Relaxed structures: FeMnPdNi

In FeMnPdNi, every Pd atom was replaced by Li, Co or Cu. Each began in the structure of FeMnPdNi, and the atoms and the lattice relaxed within its symmetry.

FeMnCoNi (Pmmm), spin-polarized, relaxed in PBE (VASP):
{"group": "Pmmm", "cell": {"a": 2.92, "b": 4.003, "c": 4.063}, "sites": [["Co", "1f", 0.5, 0.5, 0], ["Fe", "1a", 0, 0, 0], ["Mn", "1g", 0, 0.5, 0.5], ["Ni", "1d", 0.5, 0, 0.5]]}

FeMnCuNi (Pmmm), held on the lattice of FeMnPdNi, spin-polarized, relaxed in PBE (VASP):
{"group": "Pmmm", "cell": {"a": 3.645, "b": 3.788, "c": 3.808}, "sites": [["Cu", "1d", 0.5, 0, 0.5], ["Fe", "1a", 0, 0, 0], ["Mn", "1g", 0, 0.5, 0.5], ["Ni", "1f", 0.5, 0.5, 0]]}
